Hexagonal TmV6GaGe5 from first principles

The starting structure is that of ScMn6GaGe5 (P-6m2), with Sc replaced by Tm, and Mn replaced by V.

VASP relaxed the atoms and the lattice in PBE, with PBE PAW potentials (V_pv, Ga_d, Ge_d, Tm_3), a 520 eV cutoff, Gaussian smearing of 0.1 eV and 6×6×3 k-points along the computed cell's own vectors. The spins are collinear and spin–orbit coupling is left out, so no moment has an orbital part. An atom's moment is the part within a sphere round it, so the atoms' moments needn't add up to the cell's.

Computing times, on virtual CPUs of a shared Intel Xeon server
Method | k-points | Work | Runs | Total CPU time
PBE (VASP) | 6×6×3 | 1 cell of 13 atoms, relaxed | 7 | 4 h
A total includes any relaxation, mostly from another method's geometry, and further runs for band edges, spin states, other properties or references, whose cells and meshes can differ.

The 4f electrons of Tm are frozen in the core, as in Tm³⁺, so no computed moment includes theirs. By Hund's rules the free ion has 7 μB, from spin and orbit together, and a crystal's field can lower that. The PBE formation energy is against the pure elements, each relaxed by the same method, and has no fitted corrections. In a test on known compounds, such values lay typically 0.05 eV per atom from measured enthalpies, and over 0.18 in one case of ten. It doesn't show whether the crystal is stable against other compounds.

The crystal is hexagonal, P-6m2 (No. 187), with a = 5.223 Å, c = 8.581 Å. These and the sites are of the conventional cell, and the computed one has 13 atoms.

Element | Site | Position | Spin moment in PBE, without the 4f electrons of Tm (μB)
V | 6n | 0.5001, 0.0001, 0.2485 | 0.00
Ga | 1f | 2/3, 1/3, 1/2 | 0.00
Ge | 1c | 1/3, 2/3, 0 | 0.00
Ge | 1e | 2/3, 1/3, 0 | 0.00
Ge | 2g | 0, 0, 0.3339 | 0.00
Ge | 1d | 1/3, 2/3, 1/2 | 0.00
Tm | 1a | 0, 0, 0 | 0.00

Net spin moment of the 13-atom cell, without the 4f electrons of Tm: PBE gives 0.00 μB
Formation energy: PBE gives −0.406 eV/atom
Volume: PBE gives 15.59 Å³ per atom

In PBE the state given has no atom with a moment of 0.1 μB or more, and no gap or one of under 0.1 eV. Its spins started with sizes of 2.5 μB on V. The crystal was first relaxed from a start with parallel spins, and two other patterns of signs were then tried at that geometry. Both ended with much the same moments as the first. An order that wasn't tried may lie lower. The relaxation kept the symmetry of the atoms and their starting spins. Any distortions of under 0.02 Å were then averaged out.